Computed properties of EuSe2 (I4/mmm)

This crystal was derived from LaSe2 (P4/nmm) by replacing La by Eu, then relaxing it anew from a structure of space group I4/mmm.

We optimised the atoms and lattice with plane-wave PBEsol in VASP, keeping the symmetry. We then ran OFR2 (VASP) on the result. For comparison we relaxed it with the machine-learned potential MACE-MPA-0.

Computing times, on virtual CPUs of a shared Intel Xeon server
Method | k-points | One run
PBEsol (VASP) | 9×9×9 | 3.6 min on 8 CPUs
OFR2 (VASP) | 9×9×9 | 3.5 min on 4 CPUs
r2SCAN (VASP) | 9×9×9 | 4.8 min on 16 CPUs
MACE-MPA-0 | n/a | under 1 s on 1 CPU
One run is the wall time to compute the 6-atom cell from scratch, at fixed geometry with those k-points, plus any analysis of its bands, orbitals and charges, which differs between methods.

PBEsol: Without U the 4f levels lie too near the Fermi level. OFR2: Without U the 4f levels lie too near the Fermi level. OFR2 is an orbital-free form of r2SCAN, made for metals, which takes the density's Laplacian in place of the kinetic energy density. The density of states is a broadened average over interpolated bands, and can be 20% or more from the value at the Fermi level itself. The spins were started parallel, and another order may lie lower.

{"space_group": "I4/mmm (No. 139)", "abc_angstrom": [4.02, 4.02, 17.347], "angles": [90, 90, 90], "sites": [["Se", "4c", 0, 0.5, 0], ["Se", "4e", 0, 0, 0.3168], ["Eu", "4e", 0, 0, 0.1442]]}

Property | PBEsol | MACE-MPA-0 | OFR2
Formation energy (eV/atom) | −1.481 | −1.374 | n/a
Spin moment per atom (μB) | 2.12 | n/a | 2.12
Volume per atom (Å³) | 23.36 | 25.48 | n/a
Bulk modulus (GPa) | n/a | 50 | n/a
Density of states at E_F (states/eV per atom) | 1.89 | n/a | 1.61

It has no band gap in PBEsol, and the states at the Fermi level are mainly Eu f. The hybrid HSE06 in the program VASP has no result, as it failed a test of convergence.

A sample of this composition has been made, with a cell that fits I4/mcm (Dong et al., 2024).

At 0 K, MACE-MPA-0 finds it unstable, with imaginary vibration in a supercell of 24 atoms (down to 63i cm⁻¹). In PBEsol another structure, of space group P4/nmm, lies 15 meV/atom lower.